Li2SnWTe6 (R3)

This crystal was derived from Li2SnWS6 (R3; itself made from LiNbO3 by substitution) by replacing S by Te.

Method
We optimised the atoms and lattice with plane-wave PBEsol in GPAW, keeping the symmetry. For comparison we relaxed it with the machine-learned potential PET-OMat-S and PBE (VASP).

Computing times, on virtual CPUs of a shared server
Method | k-points | One run
PBEsol (GPAW) | 6×6×6 | 3.6 min on 4 CPUs
PBE (VASP) | 6×6×6 | not given
rSCAN (VASP) | 6×6×6 | not given
HSEsol (VASP) | 3×3×3 | not given
PET-OMat-S | n/a | under 1 s on 1 CPU
One run is the wall time to compute the 10-atom cell from scratch, at fixed geometry with those k-points, plus any analysis of its bands, orbitals and charges, which differs between methods.

The density of states is a broadened average over interpolated bands, and can be 20% or more from the value at the Fermi level itself.

Properties
Property | PBEsol | PET-OMat-S | PBE
Formation energy (eV/atom) | −0.185 | −0.231 | −0.210
Volume per atom (Å³) | 28.94 | 31.75 | 31.45
Bulk modulus (GPa) | n/a | 14 | n/a
Density of states at E_F (states/eV per atom) | 0.49 | n/a | 0.48

It has no band gap in PBEsol, and the states at the Fermi level are mainly Te p and W d.

Stability
At 0 K, PET-OMat-S finds no imaginary vibration in a supercell of 80 atoms.

Structure
{"space_group": "R3 (No. 146, hexagonal axes)", "abc_angstrom": [6.925, 6.925, 20.903], "angles": [90, 90, 120], "sites": [["Li", "3a", 0, 0, 0.2863], ["Li", "3a", 0, 0, 0.7943], ["Te", "9b", 0.0353, 0.399, 0.0515], ["Te", "9b", 0.3261, 0.3302, 0.2064], ["Sn", "3a", 0, 0, 0.1048], ["W", "3a", 0, 0, 0.4844]]}